Computed properties of Y4Co3Zn (Pmm2)

The starting structure is a calculated one from the Alexandria database (agm006104515).

The geometry is from PBEsol (420 eV cutoff) under symmetry constraints. Single-point runs followed with the hybrid HSE06. Values from the machine-learned potential PET-OMat-S follow a separate relaxation.

Computing times, on virtual CPUs of a shared Intel Xeon server
Method | k-points | One run
PBEsol | 9×9×4 | 2.5 min on 2 CPUs
r2SCAN | 9×9×4 | 2.1 min on 4 CPUs
HSE06 | 7×7×3 | 2.5 min on 8 CPUs
HISS | 7×7×3 | 3.4 min on 8 CPUs
PET-OMat-S | n/a | under 1 s on 1 CPU
PBEsol+DMFT (w2dynamics) | 10×10×4 | not given
One run is the wall time to compute the 8-atom cell from scratch, at fixed geometry with those k-points, plus any analysis of its bands, orbitals and charges, which differs between methods. DMFT's k-points and times are for primitive cells, which can have fewer atoms, and one run covers its bands and all the iterations of its loop.

HSE06 tends to make a metal's bands too wide and its moments too large, so a GGA is often nearer to measurement. The density of states is a broadened average over interpolated bands, and can be 20% or more from the value at the Fermi level itself. Bulk Y4Co3Zn was computed with parallel spins. At its relaxed geometry under PBEsol, the lower of two antiparallel starts ends within 15 meV per magnetic atom, so the true order is left open.

data_Y4Co3Zn
_symmetry_space_group_name_H-M 'Pmm2'
_symmetry_Int_Tables_number 25
_cell_length_a 3.964
_cell_length_b 3.969
_cell_length_c 10.257
_cell_angle_alpha 90
_cell_angle_beta 90
_cell_angle_gamma 90
loop_
_atom_site_label
_atom_site_fract_x
_atom_site_fract_y
_atom_site_fract_z
Co1 0 0 0.3079
Co2 0.5 0 0.7871
Co3 0 0.5 0.4112
Zn1 0.5 0.5 0.9217
Y1 0 0 0.0004
Y2 0.5 0 0.5014
Y3 0 0.5 0.7076
Y4 0.5 0.5 0.223

Property | PBEsol | HSE06 | PET-OMat-S
Formation energy (eV/atom) | −0.190 | n/a | −0.218
Spin moment per atom (μB) | 0.15 | 0.21 | n/a
Volume per atom (Å³) | 20.17 | n/a | 20.99
Bulk modulus (GPa) | n/a | n/a | 63
Density of states at E_F (states/eV per atom) | 1.05 | 0.60 | n/a

It has no band gap in PBEsol, and the states at the Fermi level are mainly Y d and Co d. It has none in HSE06 or HISS either. Dynamical mean-field theory (PBEsol+DMFT in w2dynamics; U = 7.3 eV and J = 0.88 eV on Co d) describes the paramagnet at 600 K. Such results depend on U and J. The paramagnet is a Fermi liquid. It has a mass enhancement of 1.4 and no large unscreened d moment.

At 0 K, PET-OMat-S finds no imaginary vibration in a supercell of 32 atoms.